Ca3RuO6 (C2/m)

Ca3RuO6 was derived from Ba3RuO6 (C2/m) by replacing Ba by Ca.

How was it computed?
The geometry is from r2SCAN (VASP, 520 eV cutoff) under symmetry constraints. Values from the machine-learned potential MACE-MPA-0 follow a separate relaxation.

Computing times, on virtual CPUs of a shared Intel Xeon server
Method | k-points | One run
r2SCAN (VASP) | 7×7×7 | not given
r2SCAN (GPAW) | 7×7×7 | 16 min on 8 CPUs
HSE06 (VASP) | 4×4×4 | not given
MACE-MPA-0 | n/a | under 1 s on 1 CPU
PBEsol+DMFT (w2dynamics) | 8×8×8 | not given
One run is the wall time to compute the 10-atom cell from scratch, at fixed geometry with those k-points, plus any analysis of its bands, orbitals and charges, which differs between methods. DMFT's k-points and times are for primitive cells, which can have fewer atoms, and one run covers its bands and all the iterations of its loop.

A machine-learned potential finds that this structure, once disturbed, distorts and gains at least 26 meV per atom. r2SCAN tends to overstate a metal's moments. r2SCAN often misses the gap of magnetic compounds like this one. The density of states is a broadened average over interpolated bands, and can be 20% or more from the value at the Fermi level itself. The spins were started parallel, and another order may lie lower.

Where are the atoms?
data_Ca3RuO6
_symmetry_space_group_name_H-M 'C2/m'
_symmetry_Int_Tables_number 12
_cell_length_a 9.622
_cell_length_b 5.695
_cell_length_c 5.682
_cell_angle_alpha 90
_cell_angle_beta 123.66
_cell_angle_gamma 90
loop_
_atom_site_label
_atom_site_fract_x
_atom_site_fract_y
_atom_site_fract_z
O1 0.2812 0 0.1607
O2 0.0693 0.2642 0.3437
Ru1 0 0.5 0.5
Ca1 0 0 0
Ca2 0.2453 0 0.7157

What does the calculation predict?
Property | r2SCAN | MACE-MPA-0
Formation energy (eV/atom) | −2.412 | −2.324
Spin moment per atom (μB) | 0.20 | n/a
Volume per atom (Å³) | 12.96 | 13.41
Bulk modulus (GPa) | n/a | 109
Density of states at E_F (states/eV per atom) | 0.36 | n/a

It has no band gap in r2SCAN, and the states at the Fermi level are mainly Ru d and O p. Dynamical mean-field theory (PBEsol+DMFT in w2dynamics; U = 4.8 eV and J = 0.62 eV on Ru d; a static U of 8 eV on O p) describes the paramagnet at 600 K. Such results depend on U and J, and some true Mott insulators stay metals. The paramagnet is a bad metal, in which d electrons of Ru scatter too strongly to form quasiparticles, so it has no mass enhancement. It has unscreened d moments of up to 1.4 μB.

What is known of its stability?
At 0 K, MACE-MPA-0 finds it unstable, with imaginary vibration in a supercell of 80 atoms (down to 108i cm⁻¹).